Computed properties of Bi4MoWO12 (C2)

Bi4MoWO12 was modelled from Bi2WO6 (Aea2) by replacing 50% of the W by Mo in an ordered pattern.

Method
We optimised the atoms and lattice with plane-wave r2SCAN in VASP, keeping the symmetry. We then ran the hybrid HSE06 (VASP) on the result. For comparison we relaxed it with PBEsol (Quantum ESPRESSO).

Computing times, on virtual CPUs of a shared Intel Xeon server
Method | k-points | One run
r2SCAN (VASP) | 4×4×4 | not given
r2SCAN (GPAW) | 4×4×4 | 11 min on 8 CPUs
PBEsol (Quantum ESPRESSO) | 4×4×4 | not given
SCAN (VASP) | 4×4×4 | not given
mTASK (VASP) | 4×4×4 | not given
HSEsol (VASP) | 2×2×2 | not given
HSE06 (VASP) | 2×2×2 | not given
One run is the wall time to compute the 18-atom cell from scratch, at fixed geometry with those k-points, plus any analysis of its bands, orbitals and charges, which differs between methods.

Spin-orbit coupling is left out of the properties listed below, though the crystal holds Bi and W.

Properties
Band gap (eV): r2SCAN gives 2.26, HSE06 gives 3.05, PBEsol gives 1.87
Formation energy (eV/atom): r2SCAN gives −1.822, PBEsol gives −1.711
Volume per atom (Å³): r2SCAN gives 14.01, PBEsol gives 13.75
Harmonic-mean hole mass (m_e): r2SCAN gives 3.14, PBEsol gives 2.92

In r2SCAN the gap is nearly direct; the valence edge is mainly O p; the conduction edge is mainly Mo d, O p and W d.

Stability
At 0 K, the machine-learned potential PET-OMat-S finds no imaginary vibration in a supercell of 36 atoms.

Structure
The crystal is monoclinic (C2). Its primitive cell in extended XYZ format, in Å:
18
Lattice="5.528 0.0049 0 0.0078 8.2302 2.7711 -0.0078 -8.2302 2.7711" pbc="T T T"
O 5.075 1.745 3.363
O 0.453 -1.74 3.363
O 3.221 1.771 0.598
O 2.307 -1.767 0.598
O 4.233 4.12 1.558
O 1.295 -4.115 1.558
O 4.066 -4.112 1.555
O 1.462 4.117 1.555
O 4.193 -0.366 1.791
O 1.335 0.371 1.791
O 4.098 -0.374 4.567
O 1.43 0.379 4.567
Mo 0 0 2.911
W 2.764 0.002 0.162
Bi 5.387 -5.38 2.75
Bi 0.141 5.385 2.75
Bi 2.901 2.854 2.74
Bi 2.627 -2.849 2.74